Relaxed structures: GaSb

In GaSb, one Ga atom in 27 was replaced by Al, Cd or Pb. All runs used one cell of 54 atoms, in which the atoms and the lattice relaxed.

Al substituting for Ga in GaSb (F-43m), 1 in 27, relaxed in PBE:
{"group": "F-43m", "cell": {"a": 18.656}, "sites": [["Al", "4a", 0, 0, 0], ["Ga", "16e", 0.1666, 0.1666, 0.3334], ["Ga", "16e", 0.1667, 0.1667, 0.6667], ["Ga", "24f", 0, 0, 0.3333], ["Ga", "48h", 0, 0.1667, 0.1667], ["Sb", "4d", 0.25, 0.25, 0.75], ["Sb", "16e", 0.0833, 0.0833, 0.4167], ["Sb", "16e", 0.0834, 0.0834, 0.0834], ["Sb", "24g", 0.0833, 0.25, 0.25], ["Sb", "48h", 0.0833, 0.0833, 0.75]]}

Cd substituting for Ga in GaSb (F-43m), 1 in 27, relaxed in PBE:
{"group": "F-43m", "cell": {"a": 18.689}, "sites": [["Cd", "4a", 0, 0, 0], ["Ga", "16e", 0.1666, 0.1666, 0.6666], ["Ga", "16e", 0.1666, 0.1666, 0.3334], ["Ga", "24f", 0, 0, 0.333], ["Ga", "48h", 0.0009, 0.1669, 0.1669], ["Sb", "4d", 0.25, 0.25, 0.75], ["Sb", "16e", 0.0833, 0.0833, 0.4167], ["Sb", "16e", 0.0859, 0.0859, 0.0859], ["Sb", "24g", 0.0833, 0.25, 0.25], ["Sb", "48h", 0.0833, 0.0833, 0.7504]]}

Pb substituting for Ga in GaSb (F-43m), 1 in 27, relaxed in PBE:
{"group": "F-43m", "cell": {"a": 18.75}, "sites": [["Ga", "16e", 0.1664, 0.1664, 0.3336], ["Ga", "16e", 0.1668, 0.1668, 0.6668], ["Ga", "24f", 0, 0, 0.3336], ["Ga", "48h", 0.0012, 0.1684, 0.8316], ["Pb", "4a", 0, 0, 0], ["Sb", "4d", 0.25, 0.25, 0.75], ["Sb", "16e", 0.0833, 0.0833, 0.4167], ["Sb", "16e", 0.0901, 0.0901, 0.0901], ["Sb", "24g", 0.0837, 0.25, 0.25], ["Sb", "48h", 0.0833, 0.0833, 0.7495]]}
